Relaxed structures: Pd2AlGa

In Pd2AlGa, every Pd atom was replaced by Ni or Ru. Each began in the structure of Pd2AlGa, and the atoms and the lattice relaxed within its symmetry.

Pd2AlGa (P4/mmm), relaxed in LDA (VASP):
{"group": "P4/mmm", "cell": {"a": 4.249, "c": 3.07}, "sites": [["Al", "1d", 0.5, 0.5, 0.5], ["Ga", "1b", 0, 0, 0.5], ["Pd", "2f", 0, 0.5, 0]]}

Pd2AlGa (P4/mmm), relaxed in r2SCAN+rVV10 (VASP):
{"group": "P4/mmm", "cell": {"a": 4.276, "c": 3.11}, "sites": [["Al", "1d", 0.5, 0.5, 0.5], ["Ga", "1b", 0, 0, 0.5], ["Pd", "2f", 0, 0.5, 0]]}

Pd2AlGa (P4/mmm), relaxed in HSE06 (our DFT code):
{"group": "P4/mmm", "cell": {"a": 4.35, "c": 3.036}, "sites": [["Al", "1d", 0.5, 0.5, 0.5], ["Ga", "1b", 0, 0, 0.5], ["Pd", "2f", 0, 0.5, 0]]}

Pd2AlGa (P4/mmm), relaxed in HSE12 (our DFT code):
{"group": "P4/mmm", "cell": {"a": 4.344, "c": 3.033}, "sites": [["Al", "1d", 0.5, 0.5, 0.5], ["Ga", "1b", 0, 0, 0.5], ["Pd", "2f", 0, 0.5, 0]]}

Ni2AlGa (P4/mmm), relaxed in r2SCAN (our DFT code):
{"group": "P4/mmm", "cell": {"a": 4.02, "c": 2.925}, "sites": [["Al", "1d", 0.5, 0.5, 0.5], ["Ga", "1b", 0, 0, 0.5], ["Ni", "2f", 0, 0.5, 0]]}

Ni2AlGa (P4/mmm), relaxed in PBEsol (our DFT code):
{"group": "P4/mmm", "cell": {"a": 4.017, "c": 2.92}, "sites": [["Al", "1d", 0.5, 0.5, 0.5], ["Ga", "1b", 0, 0, 0.5], ["Ni", "2f", 0, 0.5, 0]]}

Ni2AlGa (P4/mmm), relaxed in LDA (VASP):
{"group": "P4/mmm", "cell": {"a": 3.981, "c": 2.889}, "sites": [["Al", "1d", 0.5, 0.5, 0.5], ["Ga", "1b", 0, 0, 0.5], ["Ni", "2f", 0, 0.5, 0]]}

Ni2AlGa (P4/mmm), relaxed in r2SCAN+rVV10 (VASP):
{"group": "P4/mmm", "cell": {"a": 4.011, "c": 2.916}, "sites": [["Al", "1d", 0.5, 0.5, 0.5], ["Ga", "1b", 0, 0, 0.5], ["Ni", "2f", 0, 0.5, 0]]}

Ni2AlGa (P4/mmm), relaxed in HSE06 (our DFT code):
{"group": "P4/mmm", "cell": {"a": 4.078, "c": 2.856}, "sites": [["Al", "1d", 0.5, 0.5, 0.5], ["Ga", "1b", 0, 0, 0.5], ["Ni", "2f", 0, 0.5, 0]]}

Ni2AlGa (P4/mmm), relaxed in HSE12 (our DFT code):
{"group": "P4/mmm", "cell": {"a": 4.069, "c": 2.848}, "sites": [["Al", "1d", 0.5, 0.5, 0.5], ["Ga", "1b", 0, 0, 0.5], ["Ni", "2f", 0, 0.5, 0]]}

Ru2AlGa (P4/mmm), relaxed in r2SCAN+rVV10 (VASP):
{"group": "P4/mmm", "cell": {"a": 4.212, "c": 2.996}, "sites": [["Al", "1d", 0.5, 0.5, 0.5], ["Ga", "1b", 0, 0, 0.5], ["Ru", "2f", 0, 0.5, 0]]}

Ru2AlGa (P4/mmm), relaxed in HSE06 (our DFT code):
{"group": "P4/mmm", "cell": {"a": 4.219, "c": 2.978}, "sites": [["Al", "1d", 0.5, 0.5, 0.5], ["Ga", "1b", 0, 0, 0.5], ["Ru", "2f", 0, 0.5, 0]]}

Ru2AlGa (P4/mmm), relaxed in HSE12 (our DFT code):
{"group": "P4/mmm", "cell": {"a": 4.21, "c": 2.975}, "sites": [["Al", "1d", 0.5, 0.5, 0.5], ["Ga", "1b", 0, 0, 0.5], ["Ru", "2f", 0, 0.5, 0]]}

Ni2AlGa (P4/mmm), held on the lattice of Pd2AlGa, spin-polarized, relaxed in r2SCAN (our DFT code):
{"group": "P4/mmm", "cell": {"a": 4.291, "c": 3.111}, "sites": [["Al", "1d", 0.5, 0.5, 0.5], ["Ga", "1b", 0, 0, 0.5], ["Ni", "2f", 0, 0.5, 0]]}

Ni2AlGa (P4/mmm), held on the lattice of Pd2AlGa, spin-polarized, relaxed in PBEsol (our DFT code):
{"group": "P4/mmm", "cell": {"a": 4.282, "c": 3.092}, "sites": [["Al", "1d", 0.5, 0.5, 0.5], ["Ga", "1b", 0, 0, 0.5], ["Ni", "2f", 0, 0.5, 0]]}

Ni2AlGa (P4/mmm), held on the lattice of Pd2AlGa, spin-polarized, relaxed in LDA (VASP):
{"group": "P4/mmm", "cell": {"a": 4.248, "c": 3.071}, "sites": [["Al", "1d", 0.5, 0.5, 0.5], ["Ga", "1b", 0, 0, 0.5], ["Ni", "2f", 0, 0.5, 0]]}

Ni2AlGa (P4/mmm), held on the lattice of Pd2AlGa, spin-polarized, relaxed in r2SCAN+rVV10 (VASP):
{"group": "P4/mmm", "cell": {"a": 4.276, "c": 3.11}, "sites": [["Al", "1d", 0.5, 0.5, 0.5], ["Ga", "1b", 0, 0, 0.5], ["Ni", "2f", 0, 0.5, 0]]}
